Relaxed structures: PbTiO3

The amount of N in strained PbTiO3 was varied, by putting it in place of one O atom (1-fold site) in cells of 30, 20 and 10 atoms. In each cell the atoms and the lattice normal to the strained plane relaxed.

N substituting for O (1-fold site) in PbTiO3 (P4mm), under +0.5% of biaxial strain in the (001) plane, 5.56% N, spin-polarized, relaxed in PBE (Quantum ESPRESSO):
30
Lattice="3.8572 -3.861 4.6805 -3.8572 -3.861 -4.6805 7.7257 -3.861 -4.6896" pbc="T T T"
Pb 3.813 -7.671 -8.657
Ti 5.784 -9.652 -6.582
Ti 1.935 -5.791 -6.587
Ti 5.807 -5.791 -6.581
N 5.812 -9.652 -4.759
O 1.921 -5.791 -4.842
O 5.827 -5.791 -4.829
Pb 3.916 -7.77 -3.983
Pb 7.67 -7.773 -3.977
Pb -0.008 -3.877 -3.968
Pb 3.916 -3.813 -3.983
O 7.734 -9.652 -2.376
O 1.935 -7.723 -2.428
O 5.794 -7.716 -2.379
O 0.007 -5.791 -2.427
O 3.876 -5.791 -2.407
O 7.708 -5.791 -2.394
O 1.935 -3.86 -2.428
O 5.794 -3.867 -2.379
O -1.931 -3.848 -2.4
Ti 1.944 -5.791 -1.93
Ti 5.796 -5.791 -1.883
Ti 1.922 -1.93 -1.916
O 1.905 -5.791 -0.183
O 1.921 -1.93 -0.176
O 5.815 -5.791 -0.135
Pb 3.849 -3.845 0.713
O 3.855 -5.791 2.26
O 7.716 -5.791 2.286
O 1.926 -3.874 2.281

N substituting for O (1-fold site) in PbTiO3 (P4mm), under +0.5% of biaxial strain in the (001) plane, 8.33% N, spin-polarized, relaxed in PBE (Quantum ESPRESSO):
{"group": "I4mm", "cell": {"a": 7.722, "c": 9.34}, "sites": [["N", "2a", 0, 0, 0.759], ["O", "2a", 0, 0, 0.2676], ["O", "4b", 0, 0.5, 0.265], ["O", "8d", 0, 0.2509, 0.5047], ["O", "8d", 0, 0.2519, 0.0077], ["Pb", "8c", 0.2445, 0.2445, 0.6748], ["Ti", "2a", 0, 0, 0.4542], ["Ti", "2a", 0, 0, 0.9546], ["Ti", "4b", 0, 0.5, 0.4526]]}

N substituting for O (1-fold site) in PbTiO3 (P4mm), under +0.5% of biaxial strain in the (001) plane, 16.7% N, spin-polarized, relaxed in PBE (Quantum ESPRESSO):
10
Lattice="3.861 -3.861 0 -3.861 -3.861 0 0 -3.861 -4.6107" pbc="T T T"
N 1.93 -5.791 -4.599
Pb 0 -7.722 -3.95
Pb 0 -3.861 -3.95
O 0.018 -9.652 -2.354
O -1.93 -7.704 -2.354
O 1.93 -7.74 -2.354
O -0.018 -5.791 -2.354
Ti 1.93 -5.791 -1.954
Ti -1.93 -5.791 -1.85
O 1.93 -5.791 -0.189
